Relaxed structures: InGaSnO5

Biaxial strain was applied to InGaSnO5 in the (001) plane. Positive strain is tensile. Indices refer to the conventional cell of the ordered crystal (P2/m). The atoms and the rest of the lattice relaxed, so that the only stress is the imposed one.

InGaSnO5 (P2/m), relaxed in PBE (VASP):
{"group": "P2/m", "cell": {"a": 11.063, "b": 3.259, "c": 12.028, "beta": 99.27}, "sites": [["Ga", "2m", 0.4013, 0, 0.8479], ["Ga", "2n", 0.0852, 0.5, 0.2641], ["In", "2m", 0.3814, 0, 0.3296], ["In", "2n", 0.3026, 0.5, 0.0759], ["O", "2m", 0.0475, 0, 0.3332], ["O", "2m", 0.1854, 0, 0.0262], ["O", "2m", 0.3015, 0, 0.7057], ["O", "2m", 0.3093, 0, 0.4845], ["O", "2m", 0.4264, 0, 0.1498], ["O", "2n", 0.0031, 0.5, 0.1153], ["O", "2n", 0.1157, 0.5, 0.5479], ["O", "2n", 0.2539, 0.5, 0.2565], ["O", "2n", 0.3718, 0.5, 0.9157], ["O", "2n", 0.4965, 0.5, 0.6364], ["Sn", "1a", 0, 0, 0], ["Sn", "1c", 0, 0, 0.5], ["Sn", "2n", 0.3106, 0.5, 0.5924]]}

InGaSnO5 (P2/m), -1.5% biaxial strain in the (001) plane, relaxed in PBE (VASP):
{"group": "P2/m", "cell": {"a": 10.897, "b": 3.21, "c": 12.189, "beta": 98.59}, "sites": [["Ga", "2m", 0.3968, 0, 0.8458], ["Ga", "2n", 0.0793, 0.5, 0.2615], ["In", "2m", 0.3773, 0, 0.3291], ["In", "2n", 0.3059, 0.5, 0.0777], ["O", "2m", 0.0437, 0, 0.3328], ["O", "2m", 0.1866, 0, 0.0285], ["O", "2m", 0.299, 0, 0.7052], ["O", "2m", 0.3101, 0, 0.4853], ["O", "2m", 0.4286, 0, 0.1521], ["O", "2n", 0.0012, 0.5, 0.8852], ["O", "2n", 0.1162, 0.5, 0.5474], ["O", "2n", 0.2507, 0.5, 0.2553], ["O", "2n", 0.3689, 0.5, 0.9156], ["O", "2n", 0.4984, 0.5, 0.6367], ["Sn", "1a", 0, 0, 0], ["Sn", "1c", 0, 0, 0.5], ["Sn", "2n", 0.3117, 0.5, 0.5926]]}

InGaSnO5 (P2/m), -3% biaxial strain in the (001) plane, relaxed in PBE (VASP):
{"group": "P2/m", "cell": {"a": 10.731, "b": 3.161, "c": 12.347, "beta": 97.71}, "sites": [["Ga", "2m", 0.3918, 0, 0.843], ["Ga", "2n", 0.0729, 0.5, 0.2587], ["In", "2m", 0.3727, 0, 0.3277], ["In", "2n", 0.3096, 0.5, 0.0788], ["O", "2m", 0.0391, 0, 0.3321], ["O", "2m", 0.1876, 0, 0.0319], ["O", "2m", 0.2948, 0, 0.7046], ["O", "2m", 0.3141, 0, 0.4865], ["O", "2m", 0.4311, 0, 0.1535], ["O", "2n", 0.0065, 0.5, 0.8857], ["O", "2n", 0.1176, 0.5, 0.5448], ["O", "2n", 0.2471, 0.5, 0.2539], ["O", "2n", 0.3649, 0.5, 0.9147], ["O", "2n", 0.5, 0.5, 0.3592], ["Sn", "1a", 0, 0, 0], ["Sn", "1c", 0, 0, 0.5], ["Sn", "2n", 0.3132, 0.5, 0.5929]]}

InGaSnO5 (P2/m), -4.5% biaxial strain in the (001) plane, relaxed in PBE (VASP):
{"group": "P2/m", "cell": {"a": 10.566, "b": 3.113, "c": 12.494, "beta": 96.78}, "sites": [["Ga", "2m", 0.3868, 0, 0.8407], ["Ga", "2n", 0.0665, 0.5, 0.2559], ["In", "2m", 0.368, 0, 0.327], ["In", "2n", 0.3132, 0.5, 0.08], ["O", "2m", 0.0341, 0, 0.3315], ["O", "2m", 0.1882, 0, 0.0363], ["O", "2m", 0.291, 0, 0.7043], ["O", "2m", 0.3181, 0, 0.4876], ["O", "2m", 0.4337, 0, 0.1553], ["O", "2n", 0.0127, 0.5, 0.886], ["O", "2n", 0.1192, 0.5, 0.542], ["O", "2n", 0.2434, 0.5, 0.2526], ["O", "2n", 0.3605, 0.5, 0.9143], ["O", "2n", 0.4982, 0.5, 0.3571], ["Sn", "1a", 0, 0, 0], ["Sn", "1c", 0, 0, 0.5], ["Sn", "2n", 0.3148, 0.5, 0.5933]]}

InGaSnO5 (P2/m), -4.5% biaxial strain in the (001) plane, other dimensions held, relaxed in PBE (VASP):
{"group": "P2/m", "cell": {"a": 10.565, "b": 3.113, "c": 12.014, "beta": 98.86}, "sites": [["Ga", "2m", 0.3893, 0, 0.8467], ["Ga", "2n", 0.0735, 0.5, 0.2605], ["In", "2m", 0.3748, 0, 0.3317], ["In", "2n", 0.3107, 0.5, 0.083], ["O", "2m", 0.0415, 0, 0.3339], ["O", "2m", 0.1884, 0, 0.0313], ["O", "2m", 0.2898, 0, 0.7069], ["O", "2m", 0.3, 0, 0.483], ["O", "2m", 0.4351, 0, 0.1591], ["O", "2n", 0.0109, 0.5, 0.8848], ["O", "2n", 0.1143, 0.5, 0.5545], ["O", "2n", 0.248, 0.5, 0.2544], ["O", "2n", 0.3675, 0.5, 0.9205], ["O", "2n", 0.4975, 0.5, 0.6295], ["Sn", "1a", 0, 0, 0], ["Sn", "1c", 0, 0, 0.5], ["Sn", "2n", 0.3086, 0.5, 0.5935]]}
